Relaxed structures from a DFT study of interstitial W in ZrO2 (P42/nmc)

They can include metastable forms and reference structures, such as a clean host or a free molecule. Learned potentials proposed many of the starting structures, and made any amorphous part.

A periodic cell (O40WZr20, charge +3, net moment 1 μB), relaxed in HSE06:
61
Lattice="3.6008 7.2017 -5.2272 3.6008 7.2017 5.2272 7.2017 -3.6008 -5.2272" pbc="T T T"
O 9.869 2.721 -8.049
O 8.085 4.525 -7.593
Zr 9.923 4.488 -6.589
Zr 6.315 4.52 -6.489
O 6.28 2.681 -5.486
O 9.93 2.718 -5.486
O 9.914 6.268 -5.457
O 13.53 9.855 -5.47
O 6.314 6.456 -5.423
O 8.124 0.934 -5.029
O 4.56 4.47 -5.03
O 8.086 4.465 -5.03
O 11.645 8.131 -4.988
O 8.14 8.105 -4.91
Zr 7.953 -0.766 -3.926
Zr 4.563 2.693 -3.927
Zr 8.104 2.699 -3.94
Zr 4.368 6.15 -3.924
Zr 8.255 6.165 -3.927
Zr 11.712 6.361 -3.924
W 6.304 8.101 -3.926
Zr 11.705 9.902 -3.911
Zr 8.24 10.053 -3.925
O 9.875 2.64 -2.864
O 2.711 2.661 -2.871
O 6.333 2.76 -2.864
O 6.308 6.265 -2.942
O 6.299 9.937 -2.941
O 6.273 -0.958 -2.821
O 9.935 6.359 -2.821
O 9.939 9.881 -2.822
O 4.568 0.92 -2.404
O 8.058 0.875 -2.381
O 4.47 4.492 -2.394
O 8.151 4.525 -2.382
O 4.659 8.092 -2.43
O 7.948 8.11 -2.428
O 11.724 8.077 -2.365
O 8.138 11.711 -2.394
Zr 2.702 0.899 -1.594
Zr 6.304 4.492 -1.362
Zr 9.884 8.113 -1.362
Zr 6.304 11.711 -1.362
Zr 6.312 0.899 -1.262
Zr 2.691 4.48 -1.261
Zr 9.896 4.5 -1.262
Zr 6.303 8.102 -1.03
O 2.695 2.544 -0.195
O 6.28 2.746 -0.243
O 6.325 6.237 -0.22
O 9.896 6.333 -0.229
O 6.283 9.966 -0.219
O 4.446 4.531 0.197
O 8.163 4.471 0.239
O 4.542 8.11 0.247
O 8.065 8.093 0.247
O 0.868 0.894 0.316
Zr 8.096 6.24 1.303
Zr 4.443 6.308 1.299
O 6.295 6.34 2.356
O 4.439 8.081 2.823

A periodic cell (O40WZr20, charge +2), relaxed in HSE06:
61
Lattice="3.6008 7.2017 -5.2272 3.6008 7.2017 5.2272 7.2017 -3.6008 -5.2272" pbc="T T T"
O 9.86 2.711 -8.061
O 8.087 4.531 -7.584
Zr 9.917 4.489 -6.591
Zr 6.314 4.514 -6.487
O 6.274 2.683 -5.494
O 9.936 2.716 -5.495
O 9.903 6.27 -5.467
O 13.524 9.861 -5.478
O 6.312 6.391 -5.38
O 8.114 0.943 -5.017
O 4.528 4.46 -5.022
O 8.096 4.455 -5.019
O 8.13 8.103 -4.979
O 11.655 8.117 -4.978
Zr 7.966 -0.778 -3.925
Zr 4.537 2.674 -3.928
Zr 8.104 2.699 -3.924
Zr 4.379 6.163 -3.924
Zr 8.243 6.176 -3.927
Zr 11.731 6.335 -3.922
W 6.304 8.101 -3.926
Zr 11.704 9.902 -3.928
Zr 8.228 10.04 -3.925
O 9.889 2.649 -2.873
O 6.319 2.75 -2.873
O 6.306 6.276 -2.872
O 6.301 9.924 -2.869
O 6.262 -0.927 -2.83
O 2.71 2.669 -2.841
O 9.945 6.327 -2.829
O 9.948 9.891 -2.833
O 4.594 8.095 -2.474
O 8.013 8.106 -2.471
O 4.544 0.922 -2.413
O 8.063 0.881 -2.374
O 4.472 4.503 -2.385
O 8.146 4.518 -2.374
O 11.723 8.071 -2.356
O 8.136 11.699 -2.385
Zr 2.701 0.899 -1.483
Zr 9.891 8.111 -1.365
Zr 6.29 0.896 -1.276
Zr 2.692 4.486 -1.26
Zr 6.301 4.514 -1.347
Zr 9.917 4.504 -1.278
Zr 6.307 11.69 -1.348
Zr 6.303 8.103 -1.141
O 6.286 2.741 -0.25
O 2.699 2.609 -0.151
O 6.326 6.261 -0.211
O 9.908 6.332 -0.239
O 6.281 9.943 -0.209
O 0.88 0.896 0.244
O 4.479 4.541 0.206
O 8.153 4.486 0.248
O 4.534 8.109 0.217
O 8.072 8.095 0.218
Zr 4.469 6.328 1.297
Zr 8.076 6.268 1.305
O 6.295 6.332 2.385
O 4.462 8.079 2.812

A periodic cell (O40WZr20, charge +6), relaxed in DD-RSH-CAM:
61
Lattice="3.6008 7.2017 -5.2272 3.6008 7.2017 5.2272 7.2017 -3.6008 -5.2272" pbc="T T T"
O 9.801 2.644 -7.974
O 8.088 4.512 -7.613
Zr 9.948 4.458 -6.561
Zr 6.297 4.556 -6.52
O 6.149 6.517 -5.59
O 6.254 2.708 -5.459
O 9.911 2.694 -5.44
O 9.878 6.322 -5.435
O 13.581 9.902 -5.402
O 8.059 0.991 -5.115
O 8.076 4.488 -5.066
O 11.694 8.169 -5.062
O 4.486 4.41 -5.04
O 7.874 8.086 -4.761
O 4.49 8.06 -4.646
Zr 7.856 -0.645 -4.025
Zr 8.104 2.739 -3.99
Zr 11.751 6.394 -3.965
W 6.193 8.006 -3.956
Zr 4.644 2.633 -3.916
Zr 4.222 5.978 -3.87
Zr 8.39 6.106 -3.908
Zr 11.669 9.87 -3.866
Zr 8.287 10.096 -3.884
O 6.312 6.321 -3.219
O 6.246 9.683 -3.151
O 2.742 2.669 -2.96
O 6.303 -1 -2.814
O 6.393 2.684 -2.804
O 9.811 2.691 -2.804
O 9.976 6.292 -2.795
O 9.923 9.879 -2.772
O 8.147 0.774 -2.469
O 4.615 0.888 -2.381
O 4.51 4.486 -2.391
O 8.076 4.59 -2.419
O 11.68 8.041 -2.421
O 8.052 11.64 -2.412
O 4.719 7.873 -2.282
O 7.924 8.028 -2.335
Zr 2.712 0.889 -1.729
Zr 6.416 0.853 -1.384
Zr 9.832 4.481 -1.352
Zr 2.641 4.447 -1.295
Zr 6.282 4.373 -1.25
Zr 9.845 8.117 -1.338
Zr 6.301 11.775 -1.261
Zr 6.31 8.062 -0.939
O 2.483 2.478 -0.339
O 6.314 6.166 -0.263
O 6.212 9.958 -0.306
O 6.161 2.617 -0.182
O 9.903 6.269 -0.222
O 8.081 4.381 0.194
O 4.404 4.479 0.195
O 8.089 8.05 0.298
O 4.499 8.103 0.299
Zr 8.085 6.144 1.295
Zr 4.375 6.305 1.309
O 6.274 6.276 2.285
O 4.415 8.022 2.855

A periodic cell (O40WZr20, charge +5, net moment 1 μB), relaxed in DD-RSH-CAM:
61
Lattice="3.6008 7.2017 -5.2272 3.6008 7.2017 5.2272 7.2017 -3.6008 -5.2272" pbc="T T T"
O 9.916 2.767 -8.023
O 7.858 4.456 -7.577
Zr 9.899 4.481 -6.518
Zr 6.299 4.45 -6.157
O 6.283 6.344 -5.481
O 6.289 2.569 -5.445
O 9.939 2.651 -5.428
O 9.871 6.284 -5.434
O 13.423 9.922 -5.415
O 8.139 0.815 -4.977
O 8.145 8.021 -5.028
O 11.694 8.068 -5.007
O 8.105 4.43 -4.933
O 4.477 4.5 -4.93
Zr 11.691 6.3 -3.956
Zr 8.118 -0.94 -3.877
Zr 8.083 2.566 -3.895
Zr 4.374 2.697 -3.899
Zr 8.205 6.226 -3.906
Zr 4.498 6.362 -3.902
Zr 7.858 9.593 -3.889
Zr 11.867 9.76 -3.896
Zr 4.762 -0.692 -3.842
O 9.778 9.964 -3.053
O 6.274 2.712 -2.903
O 6.314 6.223 -2.931
O 9.85 2.623 -2.782
O 2.608 2.658 -2.808
O 9.971 6.307 -2.8
O 6.384 -0.942 -2.729
O 6.253 9.913 -2.747
O 4.526 0.902 -2.369
O 4.389 4.438 -2.356
O 8.196 4.523 -2.363
O 4.523 8.037 -2.36
O 8.069 8.046 -2.371
O 11.67 8.214 -2.371
O 8.083 0.926 -2.336
O 8.355 11.878 -2.311
Zr 6.3 4.476 -1.672
Zr 2.705 0.898 -1.305
Zr 2.623 4.461 -1.29
Zr 9.971 4.484 -1.306
Zr 9.866 8.012 -1.283
Zr 6.306 11.703 -1.293
Zr 6.331 0.933 -1.237
Zr 6.251 8.034 -1.235
O 6.008 6.038 -0.31
O 2.72 2.629 -0.198
O 6.377 2.905 -0.248
O 9.867 6.292 -0.174
O 6.304 9.887 -0.214
O 0.861 0.913 0.237
O 4.458 8.145 0.193
O 8.005 8.08 0.214
O 4.47 4.345 0.546
O 7.981 4.631 0.457
W 6.241 4.518 1.316
Zr 4.284 6.45 1.302
O 6.385 6.312 2.063
O 4.498 7.973 2.837

A periodic cell (O40WZr20, charge +4), relaxed in DD-RSH-CAM:
61
Lattice="3.6008 7.2017 -5.2272 3.6008 7.2017 5.2272 7.2017 -3.6008 -5.2272" pbc="T T T"
O 9.886 2.73 -8.015
O 8.065 4.502 -7.603
Zr 6.289 4.446 -6.539
Zr 9.842 4.512 -6.536
O 6.303 2.665 -5.477
O 9.905 2.734 -5.475
O 6.32 6.682 -5.461
O 13.532 9.819 -5.473
O 9.925 6.268 -5.435
O 8.13 0.915 -5.061
O 4.652 4.492 -5.057
O 8.079 4.482 -5.062
O 11.609 8.149 -4.974
O 8.261 8.111 -4.733
Zr 8.104 2.697 -3.953
Zr 7.945 -0.767 -3.911
Zr 4.594 2.729 -3.935
Zr 4.368 6.144 -3.937
Zr 8.264 6.166 -3.912
Zr 11.677 6.391 -3.919
W 6.305 8.101 -3.927
Zr 11.704 9.901 -3.898
Zr 8.239 10.061 -3.94
O 6.314 6.145 -3.118
O 6.294 10.056 -3.118
O 9.856 2.604 -2.876
O 2.71 2.677 -2.919
O 6.351 2.796 -2.878
O 6.294 -1.053 -2.792
O 9.916 6.45 -2.792
O 9.921 9.874 -2.789
O 4.624 0.915 -2.391
O 8.021 0.872 -2.376
O 4.47 4.481 -2.415
O 8.187 4.526 -2.377
O 4.889 8.087 -2.395
O 7.724 8.113 -2.391
O 11.74 8.1 -2.374
O 8.136 11.722 -2.415
Zr 2.703 0.9 -1.749
Zr 6.325 4.486 -1.408
Zr 6.281 11.717 -1.406
Zr 2.715 4.553 -1.31
Zr 9.957 8.088 -1.312
Zr 6.316 0.921 -1.215
Zr 9.891 4.479 -1.216
Zr 6.304 8.102 -0.877
O 2.695 2.318 -0.234
O 6.278 2.783 -0.247
O 6.322 6.181 -0.235
O 9.884 6.333 -0.207
O 6.288 10.022 -0.234
O 4.355 4.512 0.169
O 8.2 4.453 0.253
O 4.526 8.108 0.293
O 8.081 8.094 0.293
O 0.751 0.89 0.488
Zr 8.132 6.21 1.309
Zr 4.411 6.273 1.293
O 6.295 6.324 2.308
O 4.383 8.085 2.835

A periodic cell (O40WZr20, charge +3, net moment 1 μB), relaxed in DD-RSH-CAM:
61
Lattice="3.6008 7.2017 -5.2272 3.6008 7.2017 5.2272 7.2017 -3.6008 -5.2272" pbc="T T T"
O 9.869 2.723 -8.065
O 8.082 4.528 -7.577
Zr 9.923 4.489 -6.593
Zr 6.315 4.52 -6.485
O 6.277 2.678 -5.502
O 9.933 2.721 -5.502
O 9.91 6.266 -5.468
O 13.535 9.855 -5.482
O 6.314 6.462 -5.439
O 8.127 0.934 -5.013
O 4.562 4.471 -5.014
O 8.083 4.464 -5.014
O 11.643 8.131 -4.973
O 8.141 8.105 -4.89
Zr 7.955 -0.767 -3.926
Zr 4.564 2.692 -3.927
Zr 8.104 2.699 -3.941
Zr 4.369 6.152 -3.924
Zr 8.253 6.166 -3.927
Zr 11.713 6.362 -3.924
W 6.304 8.102 -3.926
Zr 11.704 9.902 -3.91
Zr 8.239 10.051 -3.924
O 6.308 6.264 -2.962
O 6.3 9.938 -2.961
O 9.874 2.637 -2.878
O 2.711 2.653 -2.885
O 6.333 2.763 -2.878
O 6.273 -0.961 -2.838
O 9.934 6.361 -2.837
O 9.94 9.878 -2.837
O 4.569 0.922 -2.39
O 8.058 0.87 -2.369
O 4.468 4.496 -2.383
O 8.151 4.53 -2.37
O 4.666 8.093 -2.414
O 7.942 8.11 -2.413
O 8.14 11.707 -2.383
O 11.727 8.074 -2.349
Zr 2.702 0.899 -1.598
Zr 6.302 4.491 -1.364
Zr 9.884 8.112 -1.367
Zr 6.305 11.711 -1.365
Zr 6.313 0.898 -1.26
Zr 2.692 4.48 -1.257
Zr 9.895 4.502 -1.26
Zr 6.303 8.102 -1.026
O 6.275 2.746 -0.255
O 2.696 2.538 -0.211
O 6.327 6.235 -0.234
O 9.9 6.335 -0.241
O 6.281 9.968 -0.233
O 4.444 4.53 0.214
O 0.867 0.895 0.336
O 8.166 4.471 0.254
O 4.55 8.11 0.261
O 8.057 8.093 0.261
Zr 8.095 6.24 1.303
Zr 4.442 6.309 1.3
O 6.294 6.347 2.342
O 4.437 8.079 2.837

A periodic cell (O40WZr20, charge +2), relaxed in DD-RSH-CAM:
61
Lattice="3.6008 7.2017 -5.2272 3.6008 7.2017 5.2272 7.2017 -3.6008 -5.2272" pbc="T T T"
O 9.86 2.714 -8.079
O 8.084 4.533 -7.568
Zr 9.915 4.49 -6.594
Zr 6.313 4.512 -6.483
O 6.272 2.68 -5.511
O 9.938 2.718 -5.512
O 9.898 6.268 -5.48
O 13.528 9.861 -5.491
O 6.311 6.394 -5.393
O 8.118 0.943 -4.999
O 4.529 4.459 -5.004
O 8.092 4.455 -5.001
O 8.132 8.103 -4.963
O 11.653 8.117 -4.964
Zr 7.969 -0.78 -3.926
Zr 4.536 2.672 -3.927
Zr 8.104 2.7 -3.923
Zr 4.381 6.165 -3.924
Zr 8.241 6.177 -3.927
Zr 11.733 6.334 -3.923
W 6.304 8.102 -3.926
Zr 11.704 9.902 -3.929
Zr 8.227 10.038 -3.925
O 9.889 2.647 -2.888
O 2.71 2.663 -2.854
O 6.319 2.752 -2.887
O 6.306 6.273 -2.888
O 6.302 9.927 -2.885
O 9.948 9.887 -2.851
O 6.262 -0.928 -2.848
O 9.945 6.328 -2.847
O 4.597 8.095 -2.461
O 8.01 8.106 -2.458
O 4.544 0.924 -2.398
O 8.062 0.877 -2.361
O 4.47 4.508 -2.371
O 8.146 4.522 -2.361
O 8.138 11.694 -2.371
O 11.725 8.068 -2.339
Zr 2.701 0.899 -1.482
Zr 9.892 8.11 -1.369
Zr 6.29 0.895 -1.274
Zr 2.693 4.487 -1.256
Zr 6.299 4.514 -1.349
Zr 9.917 4.505 -1.276
Zr 6.308 11.69 -1.349
Zr 6.303 8.103 -1.142
O 6.282 2.742 -0.263
O 9.913 6.333 -0.252
O 2.7 2.605 -0.164
O 6.328 6.261 -0.226
O 6.279 9.943 -0.224
O 4.478 4.542 0.224
O 4.54 8.11 0.23
O 8.067 8.094 0.231
O 0.877 0.896 0.26
O 8.155 4.486 0.263
Zr 4.47 6.33 1.297
Zr 8.075 6.268 1.305
O 6.295 6.338 2.372
O 4.462 8.078 2.827

A periodic cell (O40WZr20, charge +4), relaxed in DD-RSH-CAM:
61
Lattice="3.6008 7.2017 -5.2272 3.6008 7.2017 5.2272 7.2017 -3.6008 -5.2272" pbc="T T T"
O 9.91 2.855 -8.022
O 7.706 4.515 -7.625
Zr 9.963 4.489 -6.543
Zr 6.299 4.502 -6.103
O 6.315 2.584 -5.463
O 9.898 6.264 -5.475
O 6.281 6.42 -5.464
O 9.879 2.735 -5.436
O 13.523 9.868 -5.437
O 8.248 8.091 -5.055
O 11.679 8.091 -5.061
O 8.198 0.852 -4.972
O 4.525 4.51 -4.933
O 8.072 4.493 -4.934
Zr 11.702 6.304 -3.955
Zr 8.101 -0.9 -3.893
Zr 8.13 2.611 -3.917
Zr 4.403 2.674 -3.933
Zr 8.193 6.329 -3.933
Zr 4.471 6.395 -3.918
Zr 7.969 9.742 -3.94
Zr 11.864 9.772 -3.911
O 9.913 9.75 -3.116
O 2.649 2.603 -2.878
O 6.29 2.729 -2.921
O 6.308 6.275 -2.922
O 9.949 6.401 -2.878
O 6.31 -0.923 -2.787
O 9.891 2.551 -2.795
O 6.289 9.925 -2.788
O 4.536 0.92 -2.413
O 8.061 0.903 -2.374
O 4.383 4.487 -2.389
O 8.218 4.516 -2.39
O 4.541 8.1 -2.375
O 8.065 8.082 -2.414
O 11.786 8.13 -2.379
O 8.487 11.692 -2.394
Zr 6.301 4.503 -1.75
Zr 2.674 0.913 -1.412
Zr 9.923 8.087 -1.411
Zr 6.288 0.845 -1.304
Zr 6.313 8.156 -1.305
Zr 6.243 11.716 -1.317
Zr 2.686 4.479 -1.215
Zr 9.913 4.523 -1.213
O 6.302 9.94 -0.251
O 2.726 2.616 -0.243
O 6.308 3.09 -0.232
O 6.282 5.913 -0.233
O 9.873 6.387 -0.241
O 4.517 8.116 0.163
O 7.95 8.113 0.173
O 0.8 0.951 0.255
O 4.34 4.489 0.491
O 8.254 4.513 0.488
W 6.297 4.504 1.298
Zr 4.338 6.436 1.315
Zr 8.23 6.462 1.288
O 6.286 6.459 2.11
O 4.413 8.074 2.848

A periodic cell (O40WZr20, charge +5, atomic moments summing to 0.9 μB), relaxed in r2SCAN:
61
Lattice="3.6008 7.2017 -5.2272 3.6008 7.2017 5.2272 7.2017 -3.6008 -5.2272" pbc="T T T"
O 9.858 2.65 -8.009
O 8.126 4.502 -7.655
Zr 6.308 4.515 -6.553
Zr 9.975 4.452 -6.599
O 6.29 2.689 -5.478
O 9.96 2.716 -5.454
O 9.966 6.276 -5.454
O 6.146 6.545 -5.502
O 13.611 9.896 -5.43
O 8.133 0.979 -5.137
O 4.578 4.45 -5.085
O 8.096 4.463 -5.122
O 11.704 8.167 -5.069
O 8.045 7.995 -4.833
Zr 7.902 -0.642 -4.003
Zr 8.144 2.722 -3.969
Zr 8.409 6.067 -3.958
Zr 4.634 2.687 -3.948
Zr 4.35 6.084 -3.917
Zr 11.77 6.402 -3.935
W 6.28 8.024 -3.924
Zr 11.7 9.893 -3.89
Zr 8.238 10.062 -3.943
O 6.447 6.246 -3.117
O 6.173 9.777 -3.014
O 2.769 2.713 -2.88
O 6.332 -0.99 -2.805
O 6.385 2.733 -2.84
O 9.894 2.67 -2.824
O 9.981 6.336 -2.791
O 9.932 9.904 -2.805
O 8.116 0.881 -2.462
O 8.083 11.635 -2.451
O 4.63 0.887 -2.431
O 4.545 4.522 -2.432
O 8.176 4.509 -2.439
O 11.709 8.072 -2.433
O 7.908 8.152 -2.399
O 4.747 7.802 -2.319
Zr 2.764 0.899 -1.672
Zr 9.864 8.129 -1.371
Zr 6.385 0.87 -1.328
Zr 6.343 4.435 -1.33
Zr 2.71 4.49 -1.323
Zr 9.911 4.503 -1.306
Zr 6.323 11.766 -1.312
Zr 6.323 8.108 -0.954
O 2.724 2.474 -0.224
O 6.205 2.673 -0.22
O 6.353 6.201 -0.232
O 9.892 6.323 -0.228
O 6.296 9.989 -0.22
O 8.136 4.416 0.167
O 4.442 4.512 0.153
O 4.561 8.117 0.295
O 8.106 8.076 0.257
O 0.875 0.969 0.523
Zr 8.116 6.18 1.287
Zr 4.448 6.297 1.289
O 6.306 6.272 2.338
O 4.474 8.087 2.85

A periodic cell (O40WZr20, charge +5, atomic moments summing to 0.9 μB), relaxed in r2SCAN:
61
Lattice="3.6008 7.2017 -5.2272 3.6008 7.2017 5.2272 7.2017 -3.6008 -5.2272" pbc="T T T"
O 9.823 2.732 -7.931
O 8.087 4.558 -7.615
Zr 9.913 4.51 -6.517
Zr 6.35 4.574 -6.469
O 6.602 6.547 -5.522
O 6.301 2.724 -5.414
O 9.933 2.707 -5.408
O 9.882 6.345 -5.409
O 13.523 9.916 -5.379
O 8.152 4.457 -5.058
O 8.1 0.93 -5.035
O 4.591 4.532 -5.036
O 11.671 8.186 -5.001
O 4.626 7.975 -4.827
O 8.157 8.248 -4.724
Zr 8.111 2.697 -3.951
Zr 7.942 -0.764 -3.897
Zr 4.623 2.715 -3.901
Zr 8.319 6.15 -3.923
Zr 11.716 6.435 -3.893
W 6.379 8.079 -3.917
Zr 11.681 9.944 -3.872
Zr 8.336 10.209 -3.883
Zr 4.243 6.101 -3.838
O 6.233 6.276 -3.137
O 6.408 9.846 -3.009
O 2.726 2.705 -2.871
O 6.29 -0.958 -2.766
O 6.386 2.735 -2.781
O 9.837 2.702 -2.772
O 9.953 6.378 -2.756
O 9.94 9.896 -2.719
O 8.13 0.803 -2.394
O 4.602 0.952 -2.383
O 4.48 4.491 -2.385
O 8.108 4.608 -2.41
O 4.728 8.125 -2.39
O 11.715 8.09 -2.363
O 8.128 11.767 -2.387
O 7.859 7.947 -2.339
Zr 2.696 0.922 -1.659
Zr 6.368 0.942 -1.284
Zr 6.299 4.509 -1.308
Zr 9.839 4.523 -1.301
Zr 9.889 8.109 -1.288
Zr 6.332 11.786 -1.286
Zr 2.673 4.463 -1.243
Zr 6.303 8.164 -0.942
O 2.651 2.507 -0.215
O 6.294 2.775 -0.175
O 6.316 6.274 -0.236
O 9.97 6.282 -0.163
O 6.316 10.031 -0.183
O 8.132 4.492 0.21
O 4.466 4.579 0.178
O 8.131 8.106 0.275
O 4.488 8.171 0.266
Zr 8.106 6.248 1.325
Zr 4.401 6.369 1.322
O 6.286 6.361 2.32
O 4.415 8.097 2.834
